Relaxed structures: SnGe6Si

A uniaxial stress strained SnGe6Si along [0001]. Positive strain is tensile. The atoms and the rest of the lattice relaxed, so that the only stress is the imposed one.

SnGe6Si (P3m1), -1.5% uniaxial strain along [0001], relaxed in PBEsol (Quantum ESPRESSO):
{"group": "P3m1", "cell": {"a": 4.071, "c": 13.138}, "sites": [["Ge", "1a", 0, 0, 0.1007], ["Ge", "1a", 0, 0, 0.404], ["Ge", "1a", 0, 0, 0.5894], ["Ge", "1a", 0, 0, 0.9167], ["Ge", "1c", "2/3", "1/3", 0.1591], ["Ge", "1c", "2/3", "1/3", 0.3462], ["Si", "1b", "1/3", "2/3", 0.6437], ["Sn", "1b", "1/3", "2/3", 0.8402]]}

SnGe6Si (P3m1), +1.5% uniaxial strain along [0001], relaxed in PBEsol (Quantum ESPRESSO):
{"group": "P3m1", "cell": {"a": 4.049, "c": 13.538}, "sites": [["Ge", "1a", 0, 0, 0.0996], ["Ge", "1a", 0, 0, 0.4051], ["Ge", "1a", 0, 0, 0.5883], ["Ge", "1a", 0, 0, 0.9181], ["Ge", "1c", "2/3", "1/3", 0.1603], ["Ge", "1c", "2/3", "1/3", 0.3449], ["Si", "1b", "1/3", "2/3", 0.6449], ["Sn", "1b", "1/3", "2/3", 0.8388]]}

SnGe6Si (P3m1), +3% uniaxial strain along [0001], relaxed in PBEsol (Quantum ESPRESSO):
{"group": "P3m1", "cell": {"a": 4.041, "c": 13.738}, "sites": [["Ge", "1a", 0, 0, 0.0992], ["Ge", "1a", 0, 0, 0.4054], ["Ge", "1a", 0, 0, 0.5877], ["Ge", "1a", 0, 0, 0.9187], ["Ge", "1c", "2/3", "1/3", 0.1607], ["Ge", "1c", "2/3", "1/3", 0.3443], ["Si", "1b", "1/3", "2/3", 0.6453], ["Sn", "1b", "1/3", "2/3", 0.8385]]}

SnGe6Si (P3m1), +3% uniaxial strain along [0001], other dimensions held, relaxed in PBEsol (Quantum ESPRESSO):
{"group": "P3m1", "cell": {"a": 4.06, "c": 13.738}, "sites": [["Ge", "1a", 0, 0, 0.0993], ["Ge", "1a", 0, 0, 0.4052], ["Ge", "1a", 0, 0, 0.5878], ["Ge", "1a", 0, 0, 0.9186], ["Ge", "1c", "2/3", "1/3", 0.1606], ["Ge", "1c", "2/3", "1/3", 0.3444], ["Si", "1b", "1/3", "2/3", 0.6452], ["Sn", "1b", "1/3", "2/3", 0.8389]]}
